Relaxed structures from a DFT study of interstitial Ti in GeSe (Pnma)

They can include metastable forms and reference structures, such as a clean host or a free molecule. Learned potentials proposed many of the starting structures, and made any amorphous part.

A periodic cell (Ge24Se24Ti, charge +4), relaxed in r2SCAN+rVV10:
49
Lattice="0 -3.7969 -9.0978 0 -11.3908 0 -10.9665 0 -4.5489" pbc="T T T"
Ge -9.685 -14.231 -13.047
Se -9.345 -8.509 -11.542
Se -9.368 -12.321 -11.431
Se -9.288 -4.718 -11.42
Ge -6.938 -12.207 -10.812
Ge -6.855 -4.686 -10.753
Ge -6.861 -8.482 -10.697
Ge -1.4 -4.848 -9.552
Ge -1.263 -12.285 -9.516
Se -3.819 -8.58 -9.169
Se -7.425 -10.389 -9.115
Se -7.205 -6.585 -9.066
Se -7.257 -2.729 -9.144
Se -3.736 -12.454 -8.978
Se -3.867 -4.767 -8.921
Ge -9.682 -6.623 -8.58
Ge -9.881 -10.433 -8.358
Ge -9.567 -2.752 -8.374
Ge -4.082 -10.468 -7.444
Ge -4.145 -6.796 -7.352
Ge -4.084 -2.849 -7.198
Se -1.527 -10.491 -6.877
Se -9.425 -8.481 -6.855
Se -1.56 -6.609 -6.877
Se -9.392 -4.705 -6.897
Se -9.331 -12.282 -6.742
Se -1.562 -2.972 -6.467
Ge -6.881 -8.407 -6.406
Ge -6.764 -12.304 -6.329
Ge -6.797 -4.68 -6.279
Ge -0.501 -8.371 -5.58
Ge -1.411 -4.982 -4.945
Se -7.198 -10.355 -4.71
Se -7.238 -6.583 -4.644
Se -7.105 -2.791 -4.585
Ge -0.892 -13.098 -4.491
Se -3.862 -12.161 -4.52
Se -3.722 -8.715 -4.465
Se -3.905 -4.91 -4.5
Ti -1.84 -10.526 -4.421
Ge -9.716 -6.705 -4.086
Ge -9.612 -2.724 -4.112
Ge -5.076 -10.386 -3.144
Ge -4.37 -2.878 -2.993
Ge -4.124 -6.801 -2.755
Se -1.834 -2.814 -2.318
Se -1.644 -6.733 -2.207
Se -1.638 -10.458 -2.009
Ge -1.336 -4.813 -0.601

A periodic cell (Ge24Se24Ti, charge +2), relaxed in r2SCAN+rVV10:
49
Lattice="0 -3.7969 -9.0978 0 -11.3908 0 -10.9665 0 -4.5489" pbc="T T T"
Ge -9.838 -10.512 -12.969
Ge -10.062 -14.28 -12.906
Se -9.412 -8.5 -11.422
Se -9.406 -4.794 -11.402
Se -9.559 -12.335 -11.245
Ge -6.898 -4.577 -11.068
Ge -7.142 -12.279 -10.775
Ge -6.827 -8.46 -10.85
Ge -1.38 -12.401 -9.563
Ge -1.331 -8.595 -9.593
Ge -1.326 -4.79 -9.618
Se -7.149 -6.504 -9.299
Se -7.082 -10.409 -9.163
Se -7.133 -2.802 -9.192
Se -3.779 -4.825 -9.052
Se -3.825 -12.421 -9.007
Se -3.791 -8.63 -9.03
Ge -9.587 -6.661 -8.605
Ge -9.622 -2.811 -8.533
Ge -9.498 -10.353 -8.424
Ge -3.993 -6.735 -7.352
Ge -4.131 -2.962 -7.362
Ge -4.099 -10.518 -7.317
Se -9.298 -4.767 -6.937
Se -9.218 -12.303 -6.838
Se -1.586 -10.527 -6.779
Se -9.042 -8.405 -6.839
Se -1.498 -6.629 -6.831
Se -1.624 -2.896 -6.682
Ge -6.816 -4.765 -6.642
Ge -6.697 -7.463 -6.326
Ge -6.763 -12.336 -6.125
Ge -0.636 -8.53 -5.364
Ge -1.278 -12.351 -5.008
Ge -1.249 -4.809 -5.032
Se -3.531 -8.644 -4.57
Se -7.154 -2.962 -4.626
Se -3.789 -12.452 -4.51
Se -7.363 -10.479 -4.457
Se -3.763 -4.839 -4.498
Se -7.242 -6.515 -4.081
Ge -9.644 -2.82 -4.112
Ti -5.918 -8.625 -3.991
Ge -4.073 -10.601 -2.858
Ge -4.023 -6.717 -2.861
Ge -4.115 -2.957 -2.804
Se -1.678 -10.478 -2.2
Se -1.65 -6.729 -2.166
Se -1.632 -2.916 -2.174

A periodic cell (Ge24Se24Ti, charge +2, atomic moments summing to 1.5 μB), relaxed in r2SCAN+rVV10:
49
Lattice="0 -3.7969 -9.0978 0 -11.3908 0 -10.9665 0 -4.5489" pbc="T T T"
Se -9.299 -12.265 -11.462
Se -9.295 -8.519 -11.477
Se -9.313 -4.715 -11.446
Ge -6.79 -12.288 -10.774
Ge -6.862 -4.679 -10.778
Ge -6.694 -8.435 -10.725
Ge -1.391 -8.583 -9.622
Ge -1.396 -12.223 -9.457
Ge -1.355 -4.892 -9.468
Se -3.9 -12.469 -9.164
Se -7.103 -10.379 -9.096
Se -3.915 -8.577 -9.122
Se -7.162 -6.569 -9.081
Se -7.208 -2.777 -9.119
Se -3.871 -4.806 -9.041
Ge -9.643 -6.617 -8.517
Ge -9.683 -2.807 -8.534
Ge -9.667 -10.4 -8.388
Ge -4.621 -10.549 -7.652
Ge -4.192 -2.892 -7.364
Ge -4.168 -6.742 -7.346
Se -9.318 -4.702 -6.874
Se -9.289 -12.327 -6.824
Se -1.7 -10.47 -6.819
Se -9.288 -8.464 -6.8
Se -1.601 -6.636 -6.818
Se -1.664 -2.895 -6.784
Ge -6.79 -12.337 -6.257
Ge -6.789 -8.411 -6.301
Ge -6.803 -4.669 -6.26
Ge -0.58 -8.522 -5.522
Ge -0.729 -12.384 -5.45
Ge -1.29 -4.764 -5.077
Se -7.159 -10.365 -4.644
Se -3.867 -8.604 -4.568
Se -7.158 -6.568 -4.585
Se -7.15 -2.798 -4.556
Se -3.99 -12.402 -4.479
Se -3.755 -4.808 -4.481
Ti -2.294 -10.545 -4.187
Ge -9.653 -6.617 -4.112
Ge -9.657 -2.787 -4.071
Ge -9.66 -10.436 -4.007
Ge -4.95 -10.476 -3.055
Ge -4.115 -6.731 -2.82
Ge -4.13 -2.928 -2.779
Se -1.664 -6.701 -2.196
Se -1.651 -2.86 -2.192
Se -1.391 -10.456 -1.931

A periodic cell (Ge24Se24Ti), relaxed in r2SCAN+rVV10:
49
Lattice="0 -3.7969 -9.0978 0 -11.3908 0 -10.9665 0 -4.5489" pbc="T T T"
Se -9.431 -12.389 -11.527
Se -9.455 -8.588 -11.477
Se -9.401 -4.772 -11.495
Ge -6.956 -12.377 -11.008
Ge -6.961 -8.572 -11.03
Ge -6.916 -4.694 -10.97
Ge -1.4 -8.523 -9.462
Ge -1.457 -4.887 -9.377
Ge -1.515 -12.455 -9.255
Se -7.236 -10.456 -9.313
Se -7.137 -6.656 -9.27
Se -7.228 -2.843 -9.255
Se -4 -4.692 -9.2
Se -4.056 -12.315 -9.108
Se -3.926 -8.574 -9.105
Ge -9.665 -2.88 -8.599
Ge -9.528 -10.41 -8.463
Ge -9.284 -6.724 -8.207
Ge -4.174 -6.6 -7.468
Ge -4.326 -2.839 -7.467
Ge -4.32 -10.411 -7.401
Se -1.698 -6.557 -7.123
Se -1.808 -2.769 -6.951
Se -9.236 -12.335 -6.923
Se -1.783 -10.492 -6.883
Se -9.129 -4.71 -6.826
Se -8.903 -8.642 -6.713
Ge -6.723 -12.365 -6.212
Ge -6.408 -8.642 -6.11
Ge -6.617 -4.738 -6.132
Ge -1.557 -12.388 -5.254
Ge -1.207 -4.935 -5.192
Ti -1.099 -9.765 -4.588
Se -3.487 -8.665 -4.629
Se -3.934 -12.499 -4.472
Se -7.084 -10.502 -4.491
Se -3.67 -4.9 -4.481
Se -7.143 -2.853 -4.492
Se -7.048 -6.634 -4.448
Ge -0.695 -7.258 -4.235
Ge -9.648 -10.489 -4.147
Ge -9.595 -6.696 -4.127
Ge -9.673 -2.886 -4.067
Ge -4.084 -10.463 -2.911
Ge -4.086 -6.85 -2.905
Ge -4.098 -3.034 -2.782
Se -1.663 -10.442 -2.187
Se -1.644 -2.9 -2.091
Se -1.681 -6.742 -1.986

A periodic cell (Ge24Se24Ti, atomic moments summing to 1.4 μB), relaxed in r2SCAN+rVV10:
49
Lattice="0 -3.7969 -9.0978 0 -11.3908 0 -10.9665 0 -4.5489" pbc="T T T"
Ge -9.683 -14.243 -13.109
Ge -9.679 -6.62 -13.083
Se -9.402 -12.309 -11.437
Se -9.286 -8.535 -11.404
Se -9.296 -4.703 -11.416
Ge -6.778 -12.266 -10.878
Ge -6.751 -8.477 -10.754
Ge -6.793 -4.666 -10.841
Ge -1.338 -8.573 -9.637
Ge -1.307 -4.862 -9.595
Ge -1.355 -12.283 -9.512
Se -7.132 -2.759 -9.192
Se -3.843 -12.44 -9.071
Se -3.844 -8.561 -9.1
Se -7.144 -6.557 -9.137
Se -3.814 -4.837 -9.111
Se -7.05 -10.321 -9.02
Ge -9.634 -6.606 -8.567
Ge -9.594 -2.76 -8.574
Ge -9.544 -10.367 -8.451
Ge -4.402 -10.501 -7.523
Ge -4.173 -6.699 -7.399
Ge -4.087 -2.956 -7.347
Se -9.299 -4.67 -6.924
Se -1.577 -3.053 -6.917
Se -9.232 -12.306 -6.839
Se -9.298 -8.435 -6.818
Se -1.746 -10.459 -6.748
Se -1.655 -6.744 -6.684
Ge -6.793 -8.427 -6.312
Ge -6.741 -12.335 -6.216
Ge -6.816 -4.678 -6.248
Ge -0.892 -12.498 -5.439
Ge -0.864 -8.639 -5.158
Ge -1.326 -4.825 -5.064
Se -3.723 -12.7 -4.801
Se -7.145 -10.367 -4.616
Se -7.201 -6.582 -4.59
Se -4.064 -8.402 -4.509
Se -3.795 -4.793 -4.455
Se -7.182 -2.816 -4.546
Ti -2.746 -10.553 -4.149
Ge -9.691 -6.602 -4.034
Ge -4.963 -10.144 -2.923
Ge -4.107 -2.829 -2.864
Ge -4.16 -6.626 -2.756
Se -1.61 -2.895 -2.252
Se -1.666 -6.708 -2.204
Se -1.395 -10.456 -2.052

A periodic cell (Ge24Se24Ti, charge -1, atomic moments summing to 0.8 μB), relaxed in r2SCAN+rVV10:
49
Lattice="0 -3.7969 -9.0978 0 -11.3908 0 -10.9665 0 -4.5489" pbc="T T T"
Se -9.077 -12.289 -11.503
Se -9.174 -8.432 -11.485
Se -9.191 -4.632 -11.483
Ge -6.603 -12.288 -10.769
Ge -6.757 -4.607 -10.767
Ge -6.749 -8.454 -10.67
Ge -1.338 -8.658 -9.623
Ge -1.346 -4.917 -9.583
Ge -1.346 -12.324 -9.545
Se -7.209 -6.521 -9.108
Se -3.82 -4.918 -9.072
Se -7.107 -2.761 -9.075
Se -3.818 -12.467 -9.027
Se -3.815 -8.654 -8.998
Se -7.276 -10.193 -8.919
Ge -9.789 -6.607 -8.583
Ge -9.738 -10.248 -8.471
Ge -9.614 -2.793 -8.536
Ge -4.023 -3.034 -7.36
Ge -4.158 -10.592 -7.349
Ge -4.087 -6.788 -7.27
Se -1.464 -3.126 -6.999
Se -9.344 -12.284 -6.845
Se -9.444 -8.366 -6.792
Se -9.325 -4.619 -6.816
Se -1.637 -10.537 -6.624
Se -1.583 -6.862 -6.608
Ge -6.84 -12.325 -6.482
Ge -6.871 -8.353 -6.533
Ge -6.816 -4.626 -6.325
Ge -1.032 -12.687 -5.307
Ge -1.258 -4.879 -5.117
Se -7.17 -10.359 -4.873
Se -3.543 -12.721 -4.77
Ge -0.938 -8.59 -4.747
Se -7.118 -6.523 -4.666
Se -7.012 -2.714 -4.635
Se -4.278 -8.339 -4.548
Se -3.768 -4.802 -4.516
Ti -2.868 -10.366 -4.17
Ge -9.475 -2.763 -4.107
Ge -9.611 -10.36 -4.03
Ge -9.531 -6.537 -4.046
Ge -5.287 -10.239 -3.151
Ge -4.109 -2.883 -2.891
Ge -4.275 -6.573 -2.786
Se -1.759 -6.761 -2.247
Se -1.645 -2.974 -2.214
Se -1.582 -10.505 -2.04

A periodic cell (Ge24Se24Ti, charge -1, atomic moments summing to 1.9 μB), relaxed in r2SCAN+rVV10:
49
Lattice="0 -3.7969 -9.0978 0 -11.3908 0 -10.9665 0 -4.5489" pbc="T T T"
Ge -9.719 -14.238 -13.099
Se -9.421 -12.286 -11.428
Se -9.265 -8.515 -11.448
Se -9.309 -4.722 -11.446
Ge -6.805 -12.268 -10.923
Ge -6.769 -8.501 -10.762
Ge -6.818 -4.66 -10.831
Ge -1.343 -8.563 -9.651
Ge -1.324 -4.823 -9.607
Ge -1.377 -12.308 -9.514
Se -7.162 -2.744 -9.193
Se -3.848 -8.556 -9.113
Se -7.139 -6.561 -9.138
Se -3.815 -4.823 -9.109
Se -3.855 -12.42 -9.044
Se -7.095 -10.345 -9.033
Ge -9.623 -6.623 -8.55
Ge -9.633 -2.771 -8.56
Ge -9.576 -10.373 -8.445
Ge -4.345 -10.454 -7.474
Ge -4.128 -6.682 -7.386
Ge -4.078 -2.934 -7.308
Se -9.27 -4.684 -6.902
Se -1.564 -3.02 -6.864
Se -9.23 -12.313 -6.829
Se -9.274 -8.447 -6.803
Se -1.723 -10.45 -6.749
Se -1.631 -6.76 -6.678
Ge -6.751 -8.453 -6.305
Ge -6.727 -12.349 -6.24
Ge -6.783 -4.689 -6.221
Ge -0.818 -12.455 -5.366
Ge -0.889 -8.668 -5.102
Ge -1.306 -4.823 -5.069
Se -3.805 -12.726 -4.846
Se -7.151 -10.382 -4.609
Se -7.151 -6.6 -4.56
Se -4.068 -8.409 -4.525
Se -3.796 -4.781 -4.475
Se -7.143 -2.806 -4.525
Ti -2.755 -10.597 -4.208
Ge -9.649 -6.588 -4.069
Ge -9.649 -2.836 -4.046
Ge -4.976 -10.151 -2.941
Ge -4.13 -2.816 -2.876
Ge -4.168 -6.612 -2.773
Se -1.629 -2.881 -2.265
Se -1.685 -6.723 -2.196
Se -1.449 -10.454 -2.075

A periodic cell (Ge24Se24Ti, charge +1, atomic moments summing to 0.8 μB), relaxed in r2SCAN+rVV10:
49
Lattice="0 -3.7969 -9.0978 0 -11.3908 0 -10.9665 0 -4.5489" pbc="T T T"
Ge -9.844 -14.279 -13.015
Ge -9.84 -10.505 -12.984
Se -9.416 -8.507 -11.41
Se -9.403 -4.788 -11.412
Se -9.549 -12.358 -11.281
Ge -6.897 -4.569 -11.136
Ge -7.136 -12.257 -10.76
Ge -6.82 -8.454 -10.801
Ge -1.401 -12.409 -9.551
Ge -1.36 -8.595 -9.588
Ge -1.345 -4.816 -9.569
Se -7.199 -6.508 -9.278
Se -7.143 -2.814 -9.216
Se -7.118 -10.394 -9.13
Se -3.847 -12.432 -9.002
Se -3.814 -8.632 -8.999
Se -3.813 -4.844 -9.023
Ge -9.609 -6.688 -8.56
Ge -9.632 -2.83 -8.569
Ge -9.528 -10.348 -8.39
Ge -4.104 -10.539 -7.306
Ge -3.979 -6.751 -7.305
Ge -4.155 -2.969 -7.34
Se -9.327 -4.761 -6.94
Se -9.275 -12.331 -6.843
Se -1.577 -10.529 -6.796
Se -9.036 -8.422 -6.794
Se -1.473 -6.632 -6.834
Ge -6.838 -4.796 -6.676
Se -1.641 -2.885 -6.728
Ge -6.676 -7.428 -6.284
Ge -6.812 -12.326 -6.146
Ge -0.617 -8.524 -5.336
Ge -1.273 -12.37 -5.053
Ge -1.24 -4.773 -5.074
Se -3.481 -8.694 -4.59
Se -7.153 -2.947 -4.637
Se -3.781 -12.445 -4.501
Se -3.742 -4.825 -4.524
Se -7.295 -10.53 -4.407
Se -7.281 -6.432 -4.083
Ge -9.625 -2.82 -4.108
Ti -5.889 -8.499 -3.944
Ge -4.037 -10.558 -2.873
Ge -4.01 -6.747 -2.949
Ge -4.132 -2.956 -2.813
Se -1.655 -10.516 -2.172
Se -1.675 -6.722 -2.161
Se -1.65 -2.917 -2.168

A periodic cell (Ge24Se24Ti, charge +1, atomic moments summing to 2.1 μB), relaxed in r2SCAN+rVV10:
49
Lattice="0 -3.7969 -9.0978 0 -11.3908 0 -10.9665 0 -4.5489" pbc="T T T"
Ge -9.742 -14.29 -13.075
Ge -9.891 -10.505 -13.122
Se -9.379 -8.547 -11.516
Se -9.456 -12.329 -11.418
Se -9.394 -4.812 -11.412
Ge -6.876 -4.64 -11.052
Ge -7.039 -12.27 -10.832
Ge -6.824 -8.491 -10.805
Ge -1.412 -12.347 -9.555
Ge -1.402 -8.563 -9.556
Ge -1.378 -4.789 -9.513
Se -7.141 -2.796 -9.265
Se -7.168 -10.423 -9.168
Se -7.16 -6.605 -9.188
Se -3.863 -12.366 -8.992
Se -3.862 -4.799 -8.997
Se -3.859 -8.58 -8.948
Ge -9.623 -2.822 -8.558
Ge -9.626 -10.458 -8.498
Ge -9.578 -6.671 -8.538
Ge -4.092 -6.698 -7.251
Ge -4.163 -2.9 -7.337
Ge -4.085 -10.478 -7.25
Se -9.233 -4.721 -6.924
Se -9.238 -12.331 -6.85
Se -1.552 -10.519 -6.798
Se -9.205 -8.583 -6.834
Se -1.56 -6.627 -6.792
Se -1.673 -2.873 -6.725
Ge -6.742 -8.142 -6.497
Ge -6.746 -4.635 -6.273
Ge -6.749 -12.243 -6.154
Ge -0.605 -8.554 -5.382
Ge -1.28 -12.371 -5.05
Ge -1.259 -4.766 -5.062
Se -7.288 -6.513 -4.605
Se -7.147 -2.812 -4.564
Se -3.77 -12.415 -4.499
Se -3.329 -8.674 -4.465
Se -3.764 -4.783 -4.531
Se -7.216 -10.541 -4.329
Ge -9.672 -2.818 -4.114
Ti -5.683 -8.506 -4.018
Ge -4.055 -10.606 -2.771
Ge -4.179 -6.507 -2.753
Ge -4.121 -2.923 -2.842
Se -1.65 -10.494 -2.122
Se -1.739 -6.658 -2.132
Se -1.679 -2.879 -2.126

A periodic cell (Ge24Se24Ti, charge +3, atomic moments summing to 0.8 μB), relaxed in r2SCAN+rVV10:
49
Lattice="0 -3.7969 -9.0978 0 -11.3908 0 -10.9665 0 -4.5489" pbc="T T T"
Se -9.41 -12.364 -11.569
Se -9.382 -8.497 -11.563
Se -9.309 -4.75 -11.513
Ge -6.86 -4.69 -10.837
Ge -6.911 -12.244 -10.743
Ge -6.869 -8.488 -10.729
Ge -1.506 -12.269 -9.458
Ge -1.533 -8.547 -9.5
Ge -1.435 -4.862 -9.462
Se -7.445 -10.387 -9.096
Se -4.035 -8.536 -9.095
Se -7.281 -6.588 -9.137
Se -7.266 -2.791 -9.142
Se -3.986 -12.365 -8.988
Se -3.936 -4.797 -8.908
Ge -9.714 -6.622 -8.538
Ge -9.656 -2.827 -8.496
Ge -9.826 -10.422 -8.346
Ge -4.223 -10.409 -7.354
Ge -4.245 -6.736 -7.263
Ge -4.173 -2.84 -7.253
Se -1.645 -10.438 -6.977
Se -1.615 -6.575 -6.865
Se -9.369 -4.719 -6.889
Se -9.359 -12.346 -6.824
Se -9.443 -8.482 -6.831
Se -1.563 -2.975 -6.805
Ge -6.805 -12.279 -6.269
Ge -6.912 -8.466 -6.284
Ge -6.809 -4.711 -6.24
Ge -0.474 -8.28 -5.543
Ge -0.395 -12.726 -5.442
Ge -1.31 -4.796 -5.06
Se -7.195 -10.38 -4.609
Se -7.298 -6.598 -4.578
Se -7.116 -2.813 -4.57
Se -3.564 -12.251 -4.526
Se -3.522 -8.688 -4.509
Se -3.768 -4.795 -4.49
Ti -1.57 -10.537 -4.446
Ge -9.619 -2.768 -4.186
Ge -9.691 -10.543 -4.146
Ge -9.823 -6.618 -4.144
Ge -4.366 -10.471 -2.942
Ge -4.069 -6.774 -2.862
Ge -4.062 -2.808 -2.871
Se -1.689 -6.645 -2.095
Se -1.668 -2.866 -2.139
Se -1.896 -10.469 -1.951

A periodic cell (Ge24Se24Ti), relaxed in r2SCAN+rVV10:
49
Lattice="0 -3.7969 -9.0978 0 -11.3908 0 -10.9665 0 -4.5489" pbc="T T T"
Se -9.492 -4.688 -11.608
Se -9.498 -12.349 -11.467
Se -9.406 -8.48 -11.547
Ge -7.014 -4.659 -11.21
Ge -7.093 -12.305 -10.852
Ge -6.896 -8.525 -10.798
Ge -1.42 -12.395 -9.467
Ge -1.448 -4.719 -9.544
Ge -1.453 -8.482 -9.444
Se -7.471 -6.49 -9.322
Se -7.233 -2.847 -9.305
Se -7.296 -10.448 -9.195
Se -3.971 -4.728 -9.196
Se -3.922 -12.334 -9
Se -3.935 -8.536 -8.911
Ge -9.676 -2.864 -8.502
Ge -9.759 -10.475 -8.399
Ge -9.844 -6.756 -8.414
Ge -4.325 -2.909 -7.423
Ge -4.036 -6.582 -7.254
Ge -4.15 -10.461 -7.245
Ge -6.8 -5.238 -7.081
Se -9.302 -4.818 -6.88
Se -9.222 -12.366 -6.799
Se -1.63 -10.535 -6.83
Se -9.124 -8.558 -6.806
Se -1.546 -6.632 -6.779
Se -1.814 -2.881 -6.738
Ge -6.657 -7.665 -6.275
Ge -6.679 -12.43 -6.108
Ge -0.491 -8.596 -5.416
Ge -1.371 -12.365 -5.088
Ge -1.261 -4.739 -5.097
Se -7.1 -2.921 -4.589
Se -3.718 -4.804 -4.466
Se -3.846 -12.397 -4.434
Se -7.107 -10.539 -4.371
Se -3.313 -8.537 -4.439
Ge -9.579 -2.744 -4.279
Ge -9.663 -10.366 -4.202
Ge -9.622 -6.712 -4.063
Se -7.072 -6.447 -4.13
Ti -5.637 -8.547 -3.993
Ge -3.953 -6.659 -2.827
Ge -4.135 -2.921 -2.798
Ge -4.18 -10.682 -2.574
Se -1.685 -10.444 -2.172
Se -1.674 -2.876 -2.11
Se -1.628 -6.627 -2.013

A periodic cell (Ge24Se24Ti, charge -1, atomic moments summing to 0.8 μB), relaxed in r2SCAN+rVV10:
49
Lattice="0 -3.7969 -9.0978 0 -11.3908 0 -10.9665 0 -4.5489" pbc="T T T"
Se -9.483 -12.386 -11.639
Se -9.417 -8.546 -11.619
Se -9.405 -4.846 -11.602
Ge -7.006 -8.598 -10.965
Ge -6.993 -4.616 -10.841
Ge -7.109 -12.487 -10.739
Se -3.99 -8.524 -9.335
Se -7.198 -6.661 -9.251
Ge -1.507 -4.785 -9.331
Se -4.085 -12.305 -9.152
Se -7.465 -10.454 -9.232
Ge -1.441 -8.456 -9.189
Ge -1.526 -12.338 -9.129
Se -4.047 -4.58 -9.116
Se -7.731 -2.939 -9.134
Ge -10.405 -3.176 -8.586
Ge -9.756 -10.4 -8.28
Ge -9.373 -6.737 -8.162
Ge -4.311 -6.607 -7.591
Ge -4.242 -10.358 -7.497
Se -1.815 -6.61 -7.265
Ge -4.181 -2.683 -7.332
Se -1.788 -10.304 -7.144
Se -1.667 -2.764 -6.943
Se -9.352 -12.357 -6.843
Se -8.995 -8.633 -6.638
Se -9.033 -4.906 -6.587
Ge -6.846 -12.343 -6.329
Ge -6.537 -4.825 -6.1
Ge -6.469 -8.609 -6.048
Ge -0.381 -12.605 -5.406
Ge -1.125 -5.194 -5.193
Se -3.419 -12.141 -4.582
Ti -1.42 -10.261 -4.554
Se -3.543 -8.615 -4.596
Se -7.007 -2.82 -4.563
Se -7.091 -10.536 -4.493
Se -3.511 -4.764 -4.504
Ge -9.472 -6.545 -4.367
Ge -0.805 -7.573 -4.276
Se -6.887 -6.701 -4.335
Ge -9.663 -10.595 -4.25
Ge -9.52 -2.885 -4.238
Ge -3.874 -2.709 -2.951
Ge -4.108 -10.434 -2.884
Ge -3.946 -6.685 -2.847
Se -1.555 -2.784 -2.078
Se -1.701 -10.387 -2.035
Se -1.57 -6.742 -2.037

A periodic cell (Ge24Se24Ti, charge -2), relaxed in r2SCAN+rVV10:
49
Lattice="0 -3.7969 -9.0978 0 -11.3908 0 -10.9665 0 -4.5489" pbc="T T T"
Se -9.39 -12.28 -11.6
Se -9.461 -8.46 -11.486
Se -9.45 -4.665 -11.549
Ge -6.988 -4.584 -10.896
Ge -7.007 -12.382 -10.772
Ge -7.078 -8.527 -10.807
Ge -1.429 -8.454 -9.51
Se -4 -8.629 -9.437
Se -4.143 -4.745 -9.418
Ge -1.585 -4.806 -9.256
Se -7.566 -2.847 -9.177
Se -4.068 -12.286 -9.144
Se -7.534 -10.44 -9.132
Se -7.273 -6.548 -9.149
Ge -10.185 -3.433 -8.982
Ge -1.525 -12.45 -8.872
Ge -9.832 -10.767 -8.39
Ge -9.427 -6.662 -8.037
Ge -4.398 -6.691 -7.766
Ge -4.39 -2.892 -7.573
Ge -4.135 -10.327 -7.476
Se -1.922 -6.704 -7.335
Se -1.678 -10.367 -7.112
Se -1.969 -2.903 -7.058
Se -9.241 -12.29 -6.572
Se -9.014 -8.479 -6.49
Se -9.192 -4.733 -6.546
Ge -6.779 -12.218 -6.222
Ge -6.672 -4.705 -6.092
Ge -6.588 -8.416 -5.969
Ge -0.116 -12.635 -5.297
Ge -1.241 -5.277 -5.32
Se -3.462 -8.703 -4.648
Se -3.389 -12.178 -4.522
Ti -1.392 -10.363 -4.534
Se -3.583 -4.865 -4.525
Se -7.059 -2.738 -4.5
Se -6.997 -10.383 -4.367
Ge -9.557 -10.486 -4.334
Ge -0.758 -7.598 -4.283
Ge -9.461 -6.487 -4.335
Se -6.892 -6.515 -4.239
Ge -9.588 -2.84 -4.121
Ge -3.991 -10.412 -2.866
Ge -3.92 -6.788 -2.877
Ge -3.832 -2.764 -2.93
Se -1.481 -2.811 -2.182
Se -1.571 -10.425 -2.055
Se -1.56 -6.85 -2.049

A periodic cell (Ge24Se24Ti, charge +4), relaxed in HSE06:
49
Lattice="0 -3.7969 -9.0978 0 -11.3908 0 -10.9665 0 -4.5489" pbc="T T T"
Ge -9.689 -14.232 -13.037
Se -9.362 -8.501 -11.537
Se -9.382 -12.315 -11.433
Se -9.301 -4.715 -11.405
Ge -6.959 -12.192 -10.81
Ge -6.872 -8.481 -10.682
Ge -6.879 -4.697 -10.745
Ge -1.389 -4.86 -9.564
Ge -1.277 -12.285 -9.52
Se -3.807 -8.586 -9.177
Se -7.463 -10.383 -9.106
Se -7.288 -2.728 -9.144
Se -3.724 -12.453 -8.969
Se -7.221 -6.583 -9.05
Se -3.851 -4.774 -8.919
Ge -9.69 -6.619 -8.567
Ge -9.569 -2.746 -8.356
Ge -9.883 -10.437 -8.34
Ge -4.063 -10.461 -7.434
Ge -4.136 -6.797 -7.366
Ge -4.067 -2.861 -7.193
Se -1.511 -10.509 -6.883
Se -1.551 -6.61 -6.902
Se -9.398 -4.693 -6.894
Se -9.44 -8.48 -6.846
Se -9.325 -12.287 -6.728
Se -1.545 -2.974 -6.461
Ge -6.899 -8.403 -6.392
Ge -6.759 -12.298 -6.298
Ge -6.818 -4.678 -6.257
Ge -0.534 -8.385 -5.61
Ge -1.4 -4.985 -4.953
Se -7.199 -10.344 -4.69
Se -7.263 -6.585 -4.632
Se -7.126 -2.784 -4.572
Ge -0.879 -13.09 -4.497
Se -3.845 -12.151 -4.536
Se -3.702 -8.73 -4.491
Se -3.882 -4.908 -4.518
Ti -1.828 -10.529 -4.445
Ge -9.728 -6.704 -4.08
Ge -9.63 -2.707 -4.102
Ge -5.041 -10.394 -3.155
Ge -4.319 -2.871 -3.009
Ge -4.104 -6.806 -2.783
Se -1.813 -2.808 -2.338
Se -1.633 -6.739 -2.214
Se -1.635 -10.47 -2.03
Ge -1.339 -4.82 -0.612

A periodic cell (Ge24Se24Ti, charge +3, net moment 1 μB), relaxed in HSE06:
49
Lattice="0 -3.7969 -9.0978 0 -11.3908 0 -10.9665 0 -4.5489" pbc="T T T"
Se -9.403 -12.377 -11.567
Se -9.388 -8.489 -11.569
Se -9.319 -4.749 -11.491
Ge -6.871 -4.695 -10.833
Ge -6.903 -12.232 -10.732
Ge -6.873 -8.483 -10.716
Ge -1.491 -12.272 -9.473
Ge -1.524 -8.545 -9.534
Ge -1.429 -4.858 -9.496
Se -7.471 -10.379 -9.09
Se -4.005 -8.539 -9.079
Se -7.291 -6.583 -9.123
Se -7.277 -2.783 -9.145
Se -3.951 -12.362 -8.959
Se -3.913 -4.805 -8.894
Ge -9.717 -6.634 -8.544
Ge -9.639 -2.805 -8.48
Ge -9.817 -10.42 -8.315
Ge -4.149 -10.4 -7.323
Ge -4.209 -6.746 -7.26
Ge -4.137 -2.85 -7.24
Se -1.59 -10.448 -7.002
Se -1.585 -6.561 -6.884
Se -9.392 -4.71 -6.919
Se -9.344 -12.344 -6.801
Se -9.443 -8.473 -6.813
Se -1.531 -2.995 -6.815
Ge -6.797 -12.273 -6.253
Ge -6.924 -8.454 -6.265
Ge -6.839 -4.701 -6.236
Ge -0.515 -8.3 -5.592
Ge -0.401 -12.744 -5.443
Ge -1.312 -4.803 -5.054
Se -7.217 -10.379 -4.602
Se -7.35 -6.582 -4.581
Se -7.157 -2.804 -4.578
Se -3.581 -12.249 -4.539
Ti -1.594 -10.549 -4.471
Se -3.527 -8.69 -4.497
Se -3.756 -4.808 -4.507
Ge -9.654 -2.743 -4.17
Ge -9.704 -10.556 -4.135
Ge -9.86 -6.626 -4.129
Ge -4.381 -10.474 -2.948
Ge -4.058 -6.776 -2.857
Ge -4.061 -2.813 -2.896
Se -1.666 -2.865 -2.168
Se -1.675 -6.649 -2.11
Se -1.924 -10.472 -1.954
